Relaxed structures: PbAl2HfO6

Hydrostatic pressure was applied to PbAl2HfO6. The atoms and the lattice relaxed at each pressure.

PbAl2HfO6 (P4/mmm), unstable to distortion according to a learned potential, relaxed in RPBE (VASP):
{"group": "P4/mmm", "cell": {"a": 3.746, "c": 7.578}, "sites": [["Al", "2g", 0, 0, 0.2421], ["Hf", "1c", 0.5, 0.5, 0], ["O", "1a", 0, 0, 0], ["O", "1b", 0, 0, 0.5], ["O", "4i", 0, 0.5, 0.2118], ["Pb", "1d", 0.5, 0.5, 0.5]]}

PbAl2HfO6 (P4/mmm), at 2 GPa, relaxed in PBEsol (Quantum ESPRESSO):
{"group": "P4/mmm", "cell": {"a": 3.675, "c": 7.416}, "sites": [["Al", "2g", 0, 0, 0.2446], ["Hf", "1c", 0.5, 0.5, 0], ["O", "1a", 0, 0, 0], ["O", "1b", 0, 0, 0.5], ["O", "4i", 0, 0.5, 0.2132], ["Pb", "1d", 0.5, 0.5, 0.5]]}

PbAl2HfO6 (P4/mmm), at 2 GPa, relaxed in RPBE (VASP):
{"group": "P4/mmm", "cell": {"a": 3.734, "c": 7.545}, "sites": [["Al", "2g", 0, 0, 0.2426], ["Hf", "1c", 0.5, 0.5, 0], ["O", "1a", 0, 0, 0], ["O", "1b", 0, 0, 0.5], ["O", "4i", 0, 0.5, 0.2123], ["Pb", "1d", 0.5, 0.5, 0.5]]}

PbAl2HfO6 (P4/mmm), at 2 GPa, relaxed in r2SCAN (VASP):
{"group": "P4/mmm", "cell": {"a": 3.675, "c": 7.406}, "sites": [["Al", "2g", 0, 0, 0.2437], ["Hf", "1c", 0.5, 0.5, 0], ["O", "1a", 0, 0, 0], ["O", "1b", 0, 0, 0.5], ["O", "4i", 0, 0.5, 0.2131], ["Pb", "1d", 0.5, 0.5, 0.5]]}

PbAl2HfO6 (P4/mmm), at 4 GPa, relaxed in PBEsol (Quantum ESPRESSO):
{"group": "P4/mmm", "cell": {"a": 3.664, "c": 7.392}, "sites": [["Al", "2g", 0, 0, 0.245], ["Hf", "1c", 0.5, 0.5, 0], ["O", "1a", 0, 0, 0], ["O", "1b", 0, 0, 0.5], ["O", "4i", 0, 0.5, 0.2135], ["Pb", "1d", 0.5, 0.5, 0.5]]}

PbAl2HfO6 (P4/mmm), at 4 GPa, relaxed in RPBE (VASP):
{"group": "P4/mmm", "cell": {"a": 3.722, "c": 7.515}, "sites": [["Al", "2g", 0, 0, 0.2432], ["Hf", "1c", 0.5, 0.5, 0], ["O", "1a", 0, 0, 0], ["O", "1b", 0, 0, 0.5], ["O", "4i", 0, 0.5, 0.2127], ["Pb", "1d", 0.5, 0.5, 0.5]]}

PbAl2HfO6 (P4/mmm), at 4 GPa, relaxed in r2SCAN (VASP):
{"group": "P4/mmm", "cell": {"a": 3.665, "c": 7.382}, "sites": [["Al", "2g", 0, 0, 0.2441], ["Hf", "1c", 0.5, 0.5, 0], ["O", "1a", 0, 0, 0], ["O", "1b", 0, 0, 0.5], ["O", "4i", 0, 0.5, 0.2134], ["Pb", "1d", 0.5, 0.5, 0.5]]}

PbAl2HfO6 (P4/mmm), at 6 GPa, relaxed in PBEsol (Quantum ESPRESSO):
{"group": "P4/mmm", "cell": {"a": 3.654, "c": 7.368}, "sites": [["Al", "2g", 0, 0, 0.2453], ["Hf", "1c", 0.5, 0.5, 0], ["O", "1a", 0, 0, 0], ["O", "1b", 0, 0, 0.5], ["O", "4i", 0, 0.5, 0.2138], ["Pb", "1d", 0.5, 0.5, 0.5]]}

PbAl2HfO6 (P4/mmm), at 6 GPa, relaxed in RPBE (VASP):
{"group": "P4/mmm", "cell": {"a": 3.711, "c": 7.487}, "sites": [["Al", "2g", 0, 0, 0.2436], ["Hf", "1c", 0.5, 0.5, 0], ["O", "1a", 0, 0, 0], ["O", "1b", 0, 0, 0.5], ["O", "4i", 0, 0.5, 0.2131], ["Pb", "1d", 0.5, 0.5, 0.5]]}

PbAl2HfO6 (P4/mmm), at 6 GPa, relaxed in r2SCAN (VASP):
{"group": "P4/mmm", "cell": {"a": 3.655, "c": 7.359}, "sites": [["Al", "2g", 0, 0, 0.2444], ["Hf", "1c", 0.5, 0.5, 0], ["O", "1a", 0, 0, 0], ["O", "1b", 0, 0, 0.5], ["O", "4i", 0, 0.5, 0.2137], ["Pb", "1d", 0.5, 0.5, 0.5]]}
